Trigonal Pb3STe2 from first principles

This crystal was modelled from Cd3STe2 (P3m1; itself made from CdTe by substitution) by replacing Cd by Zn, then replacing Zn by Pb.

VASP relaxed the cell in PBEsol, with PBE PAW potentials (S, Te, Pb_d), a 500 eV cutoff, Gaussian smearing of 0.1 eV. That geometry also served for G0W0@PBE (VASP).

Computing times, on virtual CPUs of a shared Intel Xeon server
Method | k-points | One run
PBEsol (VASP) | 6×6×1 | 2.3 min on 2 CPUs
r2SCAN (VASP) | 6×6×1 | 17 min on 2 CPUs
MS1 (VASP) | 6×6×1 | 10 min on 2 CPUs
HSE12 (VASP) | 3×3×1 | 2.9 min on 6 CPUs
HSE06 (VASP) | 6×6×1 | 9.5 min on 16 CPUs
G0W0@PBE (VASP) | 3×3×1 | 35 min on 16 CPUs
evGW0@PBEsol (VASP) | 3×3×1 | 35 min on 16 CPUs
One run is the wall time to compute the 12-atom cell from scratch, at fixed geometry with those k-points, plus any analysis of its bands, orbitals and charges, which differs between methods. HSE06 (VASP) takes its exact exchange from every second k-point along each axis.

The cell's proportions changed by 40% as it relaxed. A machine-learned potential finds that this structure, once disturbed, distorts and gains at least 90 meV per atom. The G0W0@PBE k-mesh misses a band edge, which was reached by a step of 0.51 eV along the PBEsol bands. Spin-orbit coupling is left out of the properties listed below, though the crystal holds Pb and Te. The formation energy's elemental references include the S8 molecule.

Band gap (eV): PBEsol gives 0.69, G0W0@PBE gives 1.12
Formation energy (eV/atom): PBEsol gives −0.258
Volume per atom (Å³): PBEsol gives 38.49
Harmonic-mean electron mass (m_e): PBEsol gives 0.325

In PBEsol the gap is direct; the valence edge is mainly Te p and Pb s; the conduction edge is mainly Pb p. The self-consistent evGW0@PBEsol in the program VASP gives a band gap of 1.13 eV. The machine-learned potential MACE-MPA-0 disagrees on the volume per atom, giving 41.47 Å³.

At 0 K, the machine-learned potential MACE-MPA-0 finds it unstable against strain. Local-orbital LDA in the program SIESTA relaxes the crystal into a higher symmetry, or very nearly so.

The crystal is trigonal (P3m1). Its primitive cell in fractional coordinates:
a, b, c = 5.329, 5.329, 18.779 Å; α, β, γ = 90°, 90°, 120°
S 0.3333 0.6667 0.1392
S 0.3333 0.6667 0.8136
Pb 0.3333 0.6667 0.9875
Pb 0.6667 0.3333 0.1442
Pb 0.3333 0.6667 0.3053
Pb 0.6667 0.3333 0.4786
Pb 0.3333 0.6667 0.6637
Pb 0.6667 0.3333 0.8123
Te 0.6667 0.3333 0.3091
Te 0.3333 0.6667 0.4751
Te 0.6667 0.3333 0.6445
Te 0.6667 0.3333 0.9767